Crystal record: TiWRu2P2 (R3m)

TiWRu2P2 was built from TiWRu2Sb2 (R3m; itself made from NbRuSb by substitution) by replacing Sb by P.

We optimised the atoms and lattice with plane-wave PBE in VASP, keeping the symmetry. We then ran GLLB-SC (GPAW) on the result. For comparison we relaxed it with the machine-learned potential PET-OMat-S.

Computing times, on virtual CPUs of a shared server
Method | k-points | One run
PBE (VASP) | 6×6×6 | not given
GLLB-SC (GPAW) | 6×6×6 | 2.9 min on 2 CPUs
PET-OMat-S | n/a | under 1 s on 1 CPU
One run is the wall time to compute the 6-atom cell from scratch, at fixed geometry with those k-points, plus any analysis of its bands, orbitals and charges, which differs between methods.

Spin-orbit coupling is left out of the properties listed below, though the crystal holds W. The formation energy's elemental references include orthorhombic P.

Property | Method and value
Band gap (eV) | PBE gives 0.19, GLLB-SC gives 0.60
Formation energy (eV/atom) | PBE gives −0.459, PET-OMat-S gives −0.443
Volume per atom (Å³) | PBE gives 15.98, PET-OMat-S gives 16.00
Bulk modulus (GPa) | PET-OMat-S gives 197
Harmonic-mean electron mass (m_e) | GLLB-SC gives 0.382
Harmonic-mean hole mass (m_e) | GLLB-SC gives 1.45

At 0 K, PET-OMat-S finds no imaginary vibration in a supercell of 24 atoms.

The crystal is trigonal, R3m (No. 160, hexagonal axes), with a = 4.081 Å, c = 19.952 Å. Its sites are Ti 3a (0, 0, 0.9999); Ru 3a (0, 0, 0.1277), 3a (0, 0, 0.6225); P 3a (0, 0, 0.7472), 3a (0, 0, 0.2529); W 3a (0, 0, 0.4998).